Relaxed structures: BaIrF6

In BaIrF6, every F atom was replaced by H, Cl or Br. Each began in the structure of BaIrF6, and the atoms and the lattice relaxed within its symmetry.

BaIrF6 (R-3m), spin-polarized, relaxed in LDA (GPAW):
{"group": "R-3m", "cell": {"a": 7.297, "c": 7.097}, "sites": [["Ba", "3a", 0, 0, 0], ["F", "18h", 0.0957, 0.5479, 0.3338], ["Ir", "3b", 0, 0, 0.5]]}

BaIrH6 (R-3m), spin-polarized, unstable to distortion according to a learned potential, relaxed in PBEsol (our DFT code):
{"group": "R-3m", "cell": {"a": 6.782, "c": 6.868}, "sites": [["Ba", "3a", 0, 0, 0], ["H", "18h", 0.1111, 0.2222, 0.6515], ["Ir", "3b", 0, 0, 0.5]]}

BaIrH6 (R-3m), spin-polarized, unstable to distortion according to a learned potential, relaxed in HSE06 (our DFT code):
{"group": "R-3m", "cell": {"a": 6.962, "c": 6.924}, "sites": [["Ba", "3a", 0, 0, 0], ["H", "18h", 0.1099, 0.2197, 0.6458], ["Ir", "3b", 0, 0, 0.5]]}

BaIrCl6 (R-3m), spin-polarized, unstable to distortion according to a learned potential, relaxed in PBEsol (our DFT code):
{"group": "R-3m", "cell": {"a": 9.208, "c": 8.014}, "sites": [["Ba", "3a", 0, 0, 0], ["Cl", "18h", 0.1005, 0.5502, 0.3376], ["Ir", "3b", 0, 0, 0.5]]}

BaIrBr6 (R-3m), unstable to distortion according to a learned potential, relaxed in PBEsol (our DFT code):
{"group": "R-3m", "cell": {"a": 9.762, "c": 8.39}, "sites": [["Ba", "3a", 0, 0, 0], ["Br", "18h", 0.0989, 0.5494, 0.3396], ["Ir", "3b", 0, 0, 0.5]]}

BaIrBr6 (R-3m), unstable to distortion according to a learned potential, relaxed in LDA (GPAW):
{"group": "R-3m", "cell": {"a": 9.51, "c": 8.391}, "sites": [["Ba", "3a", 0, 0, 0], ["Br", "18h", 0.0948, 0.5474, 0.3389], ["Ir", "3b", 0, 0, 0.5]]}

BaIrBr6 (R-3m), unstable to distortion according to a learned potential, relaxed in HSE06 (our DFT code):
{"group": "R-3m", "cell": {"a": 10.121, "c": 8.432}, "sites": [["Ba", "3a", 0, 0, 0], ["Br", "18h", 0.1065, 0.5532, 0.3387], ["Ir", "3b", 0, 0, 0.5]]}
